Computed properties of TiBrCl (Cm)

TiBrCl was built from TiCl2 (R3m) by replacing 50% of the Cl by Br in an ordered pattern.

HSE06+D3: hybrid DFT (VASP), gave the structure
r2SCAN+D3(BJ): meta-GGA DFT (VASP), relaxed for itself
LDA+U: plane-wave DFT (Quantum ESPRESSO; U = 3 eV on Ti 3d with ortho-atomic projectors), at the HSE06+D3 geometry

Computing times, on virtual CPUs of a shared Intel Xeon server
Method | k-points | One run
HSE06+D3 (VASP) | 3×3×3 | not given
r2SCAN+D3(BJ) (VASP) | 5×5×4 | not given
LDA+U (Quantum ESPRESSO) | 5×5×4 | 11 min on 1 CPU
SCAN (GPAW) | 5×5×4 | not given
DD-r2SCANH (VASP) | 3×3×2 | not given
One run is the wall time to compute the 9-atom cell from scratch, at fixed geometry with those k-points, plus any analysis of its bands, orbitals and charges, which differs between methods. One run of DD-r2SCANH (VASP) leaves out the run for its permittivity. Semilocal runs correct the energies, forces and stresses of HSE06+D3 (VASP) for a coarse k-mesh, and a single run's time leaves them out.

The formation energy's elemental references include the Br2 molecule. HSE06+D3 (VASP): In tests on layered crystals, this functional mostly had a layer's own lattice within 1%, but put the layers 2 to 3% too far apart. The HSE06+D3 k-mesh is coarse, which can put its gap about 0.05 eV off.

Property | Method and value
Band gap (eV) | HSE06+D3 gives 1.20, r2SCAN+D3(BJ) gives 0.80, LDA+U gives 0.60
Formation energy (eV/atom) | r2SCAN+D3(BJ) gives −1.644
Volume per atom (Å³) | HSE06+D3 gives 20.99, r2SCAN+D3(BJ) gives 20.90

In HSE06+D3 the gap is indirect.

At 0 K, the machine-learned potential PET-OMat-S+D3(BJ) finds no imaginary vibration in a supercell of 72 atoms. Its HSE06+D3 energy of mixing from TiCl2 and TiBr2 in the R3m structure is +7 meV/atom.

The crystal is monoclinic (Cm). Its primitive cell in extended XYZ format, in Å:
9
Lattice="0.001 -5.7306 0.044 -4.9643 2.8662 -0.088 1.5724 -0.9078 -6.6134" pbc="T T T"
Br -3.417 0.059 -4.982
Br -1.758 -2.801 -4.938
Br -1.628 0.94 -1.79
Cl -0.1 0.058 -5.151
Cl 0.02 -1.92 -1.532
Cl -3.29 -1.922 -1.576
Ti 0 0 -0.017
Ti -3.308 0.002 -0.063
Ti -1.655 -2.867 -0.019

Ti has 3 Br at 2.57 to 2.59 and 3 Cl at 2.43 to 2.45 Å.